Relaxed structures: In3GaSe4

In a sheet of In3GaSe4, a fraction x of the In atoms was replaced by Al. Every composition used one cell of 16 atoms with 6 of these sites, and the atoms and the in-plane lattice relaxed.

A sheet of AlIn2GaSe4, relaxed in PBE (GPAW):
16
Lattice="0 -7.8472 0 6.7904 3.9236 0 0 0 18.2637" pbc="T T F"
Se 2.294 -3.924 6.561
Se 5.641 -1.984 6.553
Se 2.267 0 6.59
Se 5.641 1.984 6.553
Al 6.763 -3.924 7.557
Ga 3.406 -5.848 7.706
Ga 3.406 -1.999 7.706
In 0.01 -3.924 8.015
In 0.02 0 10.249
In 3.393 -1.933 10.356
In 3.393 1.933 10.356
Al 6.78 0 10.717
Se 2.22 -3.924 11.702
Se 5.694 -1.94 11.703
Se 2.238 0 11.72
Se 5.694 1.94 11.703

A sheet of Al2InGaSe4, relaxed in PBE (GPAW):
16
Lattice="0 -7.7024 0 6.6875 3.8512 0 0 0 18.1516" pbc="T T F"
Se 5.53 -1.926 6.514
Se 5.53 1.926 6.514
Se 2.291 -3.851 6.64
Se 2.291 0 6.64
Al 0.009 -3.851 7.514
Al 0.009 0 7.514
Ga 3.359 -1.926 7.926
Ga 3.359 1.926 7.926
In 6.607 -3.851 10.177
In 6.607 0 10.177
Al 3.4 -1.926 10.491
Al 3.4 1.926 10.491
Se 2.272 -3.851 11.507
Se 2.272 0 11.507
Se 5.516 -1.926 11.66
Se 5.516 1.926 11.66

A sheet of Al5InGa2Se8, relaxed in PBE (GPAW):
16
Lattice="0 -7.6415 0 6.6204 3.8208 0 0 0 18.0956" pbc="T T F"
Se 5.486 -1.869 6.526
Se 2.269 0 6.541
Se 5.486 1.869 6.526
Se 2.216 -3.821 6.653
Al 0.01 0 7.444
Al 6.614 0 7.717
Ga 3.31 -1.898 7.864
Ga 3.31 1.898 7.864
In 6.605 -3.821 10.097
Al 6.556 0 10.315
Al 3.347 -1.87 10.41
Al 3.347 1.87 10.41
Se 2.195 -3.821 11.409
Se 5.502 -1.857 11.549
Se 2.252 0 11.539
Se 5.502 1.857 11.549

A sheet of Al3GaSe4, relaxed in PBE (GPAW):
16
Lattice="0 -7.5779 0 6.5626 3.789 0 0 0 18.0396" pbc="T T F"
Se 5.46 -1.894 6.538
Se 5.46 1.894 6.538
Se 2.198 -3.789 6.553
Se 2.198 0 6.553
Al 0.006 -3.789 7.654
Al 0.006 0 7.654
Ga 3.273 -5.683 7.797
Ga 3.273 -1.894 7.797
Al 6.55 -3.789 10.238
Al 6.55 0 10.238
Al 3.295 -1.894 10.324
Al 3.295 1.894 10.324
Se 2.176 -3.789 11.435
Se 5.483 -1.894 11.445
Se 2.176 0 11.435
Se 5.483 1.894 11.445
